Relaxed structures: HfNCl

One point defect at a time was put into HfNCl: Cl vacancy; Hf vacancy; F interstitial. The perfect cell has 24 atoms. Its lattice was held, and the atoms relaxed.

A neutral Cl vacancy in HfNCl (R-3m), 24-atom cell, spin-polarized, relaxed in PBE+D3(BJ) (VASP):
{"group": "R3m", "cell": {"a": 7.129, "c": 27.559}, "sites": [["Cl", "3a", 0, 0, 0.1124], ["Cl", "9b", 0.0043, 0.5021, 0.8871], ["Cl", "9b", 0.1688, 0.3376, 0.4461], ["Hf", "3a", 0, 0, 0.3818], ["Hf", "3a", 0, 0, 0.6185], ["Hf", "9b", 0.0013, 0.5007, 0.3798], ["Hf", "9b", 0.1696, 0.3392, 0.9549], ["N", "3a", 0, 0, 0.3043], ["N", "3a", 0, 0, 0.6958], ["N", "9b", 0.0015, 0.5007, 0.6986], ["N", "9b", 0.1689, 0.3378, 0.6334]]}

A neutral Hf vacancy in HfNCl (R-3m), 24-atom cell, spin-polarized, relaxed in PBE+D3(BJ) (VASP):
{"group": "R3m", "cell": {"a": 7.129, "c": 27.559}, "sites": [["Cl", "3a", 0, 0, 0.3847], ["Cl", "3a", 0, 0, 0.6126], ["Cl", "9b", 0.0032, 0.5016, 0.3896], ["Cl", "9b", 0.1667, 0.3334, 0.9453], ["Hf", "3a", 0, 0, 0.8799], ["Hf", "9b", 0.1672, 0.3343, 0.2135], ["Hf", "9b", 0.1698, 0.3396, 0.4497], ["N", "3a", 0, 0, 0.1996], ["N", "3a", 0, 0, 0.803], ["N", "9b", 0.1668, 0.3335, 0.5311], ["N", "9b", 0.1779, 0.3559, 0.1376]]}

A neutral F interstitial in HfNCl (R-3m), 24-atom cell, spin-polarized, relaxed in PBE+D3(BJ) (VASP):
25
Lattice="3.5643 6.1736 0 7.1286 0 0 0 -4.1157 -9.1863" pbc="T T T"
Cl 3.564 -2.088 -7.71
Cl 7.129 -2.075 -7.694
Cl 5.27 0.979 -7.639
Cl 8.987 0.979 -7.639
Hf 7.129 1.997 -5.959
Hf 1.801 -1.062 -5.878
Hf 5.327 -1.062 -5.878
Hf 3.564 2.018 -5.882
N 7.129 -0.076 -5.464
N 5.36 3.058 -5.47
N 8.897 3.058 -5.47
N 3.564 -0.035 -5.421
N 7.129 1.923 -3.874
N 1.809 -1.06 -3.69
N 5.319 -1.06 -3.69
N 3.564 2.034 -3.736
Hf 7.129 -0.068 -3.276
Hf 5.379 3.04 -3.338
Hf 8.878 3.04 -3.338
Hf 3.564 0.012 -3.218
F 7.129 3.484 -2.144
Cl 1.63 1.184 -1.519
Cl 5.498 1.184 -1.519
Cl 3.564 4.088 -1.491
Cl 7.129 5.319 -0.789
